Relaxed structures: HgZnSSe

Films of HgZnSSe with (11-20) faces were cut to different thicknesses. Each has the bulk's composition, and bare surfaces. Indices refer to the conventional cell of the ordered crystal (P3m1). The in-plane lattice was held at the bulk's, and all atoms relaxed.

HgZnSSe (P3m1), relaxed in PBEsol (VASP):
{"group": "P3m1", "cell": {"a": 4.045, "c": 13.477}, "sites": [["Hg", "1b", "1/3", "2/3", 0.9883], ["Hg", "1c", "2/3", "1/3", 0.2706], ["S", "1a", 0, 0, 0.9165], ["S", "1c", "2/3", "1/3", 0.457], ["Se", "1b", "1/3", "2/3", 0.1826], ["Se", "1b", "1/3", "2/3", 0.6857], ["Zn", "1a", 0, 0, 0.7448], ["Zn", "1b", "1/3", "2/3", 0.5046]]}

The (11-20) surface of HgZnSSe (P3m1), 4.0 Å film, relaxed in PBEsol (VASP):
16
Lattice="13.4769 0 0 0 7.0063 0 0 0 15.0225" pbc="T T F"
Se 11.117 1.185 6.058
S 1.186 3.357 6.328
Se 4.302 1.12 6.367
S 7.539 6.101 6.6
Hg 13.461 1.264 7.114
Zn 6.515 1.009 7.225
Zn 3.244 3.084 7.199
Hg 9.914 6.235 7.306
Hg 9.914 2.732 7.717
Zn 6.515 4.512 7.798
Zn 3.244 6.587 7.824
Hg 13.461 4.767 7.908
S 7.539 2.598 8.422
Se 4.302 4.623 8.655
S 1.186 6.86 8.695
Se 11.117 4.688 8.965

The (11-20) surface of HgZnSSe (P3m1), 6.1 Å film, relaxed in PBEsol (VASP):
24
Lattice="13.4769 0 0 0 7.0063 0 0 0 17.045" pbc="T T F"
Se 10.926 1.415 6.109
S 1.205 3.582 6.315
Se 4.231 0.975 6.393
S 7.401 5.787 6.577
Hg 13.384 1.512 6.794
Hg 9.796 6.241 6.861
Zn 3.301 3.073 6.959
Zn 6.497 0.81 7.067
Zn 3.435 0.042 8.523
S 1.082 0.055 8.523
S 7.484 2.325 8.523
Hg 10.147 2.27 8.523
Hg 0.461 4.57 8.523
Se 4.292 4.643 8.523
Zn 6.791 4.641 8.523
Se 11.18 4.728 8.523
Zn 6.497 0.81 9.978
Zn 3.301 3.073 10.086
Hg 9.796 6.241 10.184
Hg 13.384 1.512 10.252
S 7.401 5.787 10.468
Se 4.231 0.975 10.652
S 1.205 3.582 10.73
Se 10.926 1.415 10.936

The (11-20) surface of HgZnSSe (P3m1), 8.1 Å film, relaxed in PBEsol (VASP):
32
Lattice="13.4769 0 0 0 7.0063 0 0 0 19.0675" pbc="T T F"
Se 11.022 1.285 5.942
S 1.206 3.468 6.265
Se 4.228 1.025 6.386
S 7.406 5.88 6.684
Hg 13.399 1.402 6.906
Hg 9.811 6.285 7.025
Zn 3.268 3.074 7.088
Zn 6.434 0.855 7.211
Hg 10.01 2.395 8.093
Hg 0.218 4.667 8.182
Zn 3.404 6.97 8.405
Zn 6.766 4.669 8.527
S 1.083 0.006 8.603
S 7.469 2.377 8.571
Se 4.275 4.633 8.617
Se 11.078 4.725 8.676
Se 11.078 1.222 10.392
Se 4.275 1.13 10.451
Zn 6.766 1.166 10.54
S 1.083 3.509 10.465
S 7.469 5.88 10.496
Zn 3.404 3.467 10.662
Hg 0.218 1.164 10.886
Hg 10.01 5.898 10.975
Zn 6.434 4.358 11.856
Hg 9.811 2.782 12.042
Zn 3.268 6.577 11.98
Hg 13.399 4.905 12.162
S 7.406 2.377 12.383
Se 4.228 4.528 12.682
S 1.206 6.972 12.803
Se 11.022 4.788 13.125

The (11-20) surface of HgZnSSe (P3m1), 10.1 Å film, relaxed in PBEsol (VASP):
40
Lattice="13.4769 0 0 0 7.0063 0 0 0 21.09" pbc="T T F"
Se 10.961 1.379 5.944
S 1.201 3.524 6.263
Se 4.23 1.021 6.427
S 7.341 5.841 6.725
Hg 13.372 1.46 6.799
Hg 9.724 6.342 6.853
Zn 3.259 3.079 7.053
Zn 6.426 0.842 7.267
Hg 10.033 2.316 8.254
Hg 0.32 4.597 8.339
Se 11.109 4.72 8.383
S 1.084 0.02 8.48
Zn 3.421 0.002 8.483
S 7.459 2.356 8.641
Zn 6.741 4.646 8.616
Se 4.26 4.651 8.575
Se 4.274 1.108 10.545
Zn 6.77 1.126 10.545
Hg 0.095 1.158 10.545
Se 10.95 1.249 10.545
Zn 3.425 3.444 10.545
S 1.096 3.52 10.545
S 7.443 5.822 10.545
Hg 10.021 5.756 10.545
S 7.459 2.356 12.449
Zn 6.741 4.646 12.474
Se 4.26 4.651 12.515
S 1.084 0.02 12.61
Zn 3.421 0.002 12.607
Se 11.109 4.72 12.707
Hg 10.033 2.316 12.836
Hg 0.32 4.597 12.751
Zn 6.426 0.842 13.823
Zn 3.259 3.079 14.037
Hg 9.724 6.342 14.237
Hg 13.372 1.46 14.291
S 7.341 5.841 14.365
Se 4.23 1.021 14.663
S 1.201 3.524 14.827
Se 10.961 1.379 15.146
